Computed properties of BaAg2SiS4 (I-42m)

BaAg2SiS4 was derived from BaAg2SiSe4 (I-42m) by replacing Se by S.

Structure relaxed by HSE06 in our DFT code. Relaxed separately: r2SCAN (our DFT code).

Computing times, on virtual CPUs of a shared AMD EPYC server
Method | k-points | One run
HSE06 (our DFT code) | 5×5×5 | 72 s on 2 CPUs
r2SCAN (our DFT code) | 5×5×5 | 49 s on 1 CPU
r2SCAN+D3(BJ) (VASP) | 5×5×5 | not given
MS1 (VASP) | 5×5×5 | not given
DSH (VASP) | 3×3×3 | not given
One run is the wall time to compute the 8-atom cell from scratch, at fixed geometry with those k-points, plus any analysis of its bands, orbitals and charges, which differs between methods. One run of DSH (VASP) leaves out the run for its permittivity.

The formation energy's elemental references include the S8 molecule.

data_BaAg2SiS4
_symmetry_space_group_name_H-M 'I-42m'
_symmetry_Int_Tables_number 121
_cell_length_a 6.763
_cell_length_b 6.763
_cell_length_c 8.138
_cell_angle_alpha 90
_cell_angle_beta 90
_cell_angle_gamma 90
loop_
_atom_site_label
_atom_site_fract_x
_atom_site_fract_y
_atom_site_fract_z
Si1 0 0 0.5
S1 0.1831 0.1831 0.3515
Ag1 0 0.5 0.25
Ba1 0 0 0

Property | Method and value
Band gap (eV) | HSE06 gives 2.04, r2SCAN gives 1.42
Formation energy (eV/atom) | HSE06 gives −1.046, r2SCAN gives −1.090
Volume per atom (Å³) | HSE06 gives 23.26, r2SCAN gives 23.07
Harmonic-mean electron mass (m_e) | r2SCAN gives 0.255

In HSE06 the gap is indirect. The hybrid DSH in the program VASP disagrees on the band gap, giving 2.67 eV. Local-orbital optB88-vdW in the program CP2K disagrees on the band gap, giving 0.82 eV.

The measured lattice constant a is 6.75053 Å (Sun et al., 2020; the middle of 3 reports), while HSE06 gives 6.763 Å. The measured lattice constant c is 7.99643 Å (Sun et al., 2020; the middle of 3 reports), while HSE06 gives 8.138 Å. The measured volume per atom is 22.77 Å³ at 295 K (Sun et al., 2020; one of 2 reports), while HSE06 gives 23.26 Å³. The measured band gap is 2.2 eV (Sun et al., 2020; the middle of 4 reports), while HSE06 gives 2.04 eV.

At 0 K, HSE06 finds no imaginary vibration at the zone centre, though PBEsol in the program VASP finds a vibration that is very soft or unstable.